Relaxed structures: CaPd6Bi

In CaPd6Bi, one Ca atom in 4 was replaced by Ti or Sr. All runs used one cell of 32 atoms, in which the atoms and the lattice relaxed.

CaPd6Bi (P4/mmm), relaxed in r2SCAN:
{"group": "P4/mmm", "cell": {"a": 4.102, "c": 8.146}, "sites": [["Bi", "1b", 0, 0, 0.5], ["Ca", "1a", 0, 0, 0], ["Pd", "1c", 0.5, 0.5, 0], ["Pd", "1d", 0.5, 0.5, 0.5], ["Pd", "4i", 0, 0.5, 0.2548]]}

CaPd6Bi (P4/mmm), relaxed in HSE06:
{"group": "P4/mmm", "cell": {"a": 4.115, "c": 8.114}, "sites": [["Bi", "1b", 0, 0, 0.5], ["Ca", "1a", 0, 0, 0], ["Pd", "1c", 0.5, 0.5, 0], ["Pd", "1d", 0.5, 0.5, 0.5], ["Pd", "4i", 0, 0.5, 0.258]]}

Ti substituting for Ca in CaPd6Bi (P4/mmm), 1 in 4, relaxed in r2SCAN:
{"group": "I4/mmm", "cell": {"a": 8.141, "c": 16.24}, "sites": [["Bi", "4d", 0, 0.5, 0.25], ["Bi", "4e", 0, 0, 0.2548], ["Ca", "2b", 0, 0, 0.5], ["Ca", "4c", 0, 0.5, 0], ["Pd", "8f", 0.25, 0.25, 0.25], ["Pd", "8h", 0.2395, 0.2395, 0], ["Pd", "16n", 0, 0.2401, 0.123], ["Pd", "16n", 0, 0.2534, 0.3743], ["Ti", "2a", 0, 0, 0]]}

Ti substituting for Ca in CaPd6Bi (P4/mmm), 1 in 4, relaxed in PBEsol:
{"group": "I4/mmm", "cell": {"a": 8.072, "c": 16.091}, "sites": [["Bi", "4d", 0, 0.5, 0.25], ["Bi", "4e", 0, 0, 0.254], ["Ca", "2b", 0, 0, 0.5], ["Ca", "4c", 0, 0.5, 0], ["Pd", "8f", 0.25, 0.25, 0.25], ["Pd", "8h", 0.2402, 0.2402, 0], ["Pd", "16n", 0, 0.2409, 0.123], ["Pd", "16n", 0, 0.2532, 0.3746], ["Ti", "2a", 0, 0, 0]]}

Ti substituting for Ca in CaPd6Bi (P4/mmm), 1 in 4, relaxed in HSE06:
{"group": "I4/mmm", "cell": {"a": 8.144, "c": 16.225}, "sites": [["Bi", "4d", 0, 0.5, 0.25], ["Bi", "4e", 0, 0, 0.2557], ["Ca", "2b", 0, 0, 0.5], ["Ca", "4c", 0, 0.5, 0], ["Pd", "8f", 0.25, 0.25, 0.25], ["Pd", "8h", 0.2373, 0.2373, 0], ["Pd", "16n", 0, 0.2396, 0.1243], ["Pd", "16n", 0, 0.2536, 0.3733], ["Ti", "2a", 0, 0, 0]]}

Sr substituting for Ca in CaPd6Bi (P4/mmm), 1 in 4, relaxed in r2SCAN:
{"group": "I4/mmm", "cell": {"a": 8.24, "c": 16.328}, "sites": [["Bi", "4d", 0, 0.5, 0.25], ["Bi", "4e", 0, 0, 0.2493], ["Ca", "2b", 0, 0, 0.5], ["Ca", "4c", 0, 0.5, 0], ["Pd", "8f", 0.25, 0.25, 0.25], ["Pd", "8h", 0.2458, 0.2458, 0.5], ["Pd", "16n", 0, 0.249, 0.3721], ["Pd", "16n", 0, 0.2543, 0.1294], ["Sr", "2a", 0, 0, 0]]}

Sr substituting for Ca in CaPd6Bi (P4/mmm), 1 in 4, relaxed in PBEsol:
{"group": "I4/mmm", "cell": {"a": 8.161, "c": 16.189}, "sites": [["Bi", "4d", 0, 0.5, 0.25], ["Bi", "4e", 0, 0, 0.2494], ["Ca", "2b", 0, 0, 0.5], ["Ca", "4c", 0, 0.5, 0], ["Pd", "8f", 0.25, 0.25, 0.25], ["Pd", "8h", 0.2462, 0.2462, 0.5], ["Pd", "16n", 0, 0.2491, 0.3725], ["Pd", "16n", 0, 0.2538, 0.1289], ["Sr", "2a", 0, 0, 0]]}

Sr substituting for Ca in CaPd6Bi (P4/mmm), 1 in 4, relaxed in HSE06:
{"group": "I4/mmm", "cell": {"a": 8.267, "c": 16.258}, "sites": [["Bi", "4d", 0, 0.5, 0.25], ["Bi", "4e", 0, 0, 0.2496], ["Ca", "2b", 0, 0, 0.5], ["Ca", "4c", 0, 0.5, 0], ["Pd", "8f", 0.25, 0.25, 0.25], ["Pd", "8h", 0.2462, 0.2462, 0.5], ["Pd", "16n", 0, 0.2493, 0.3706], ["Pd", "16n", 0, 0.2537, 0.1308], ["Sr", "2a", 0, 0, 0]]}
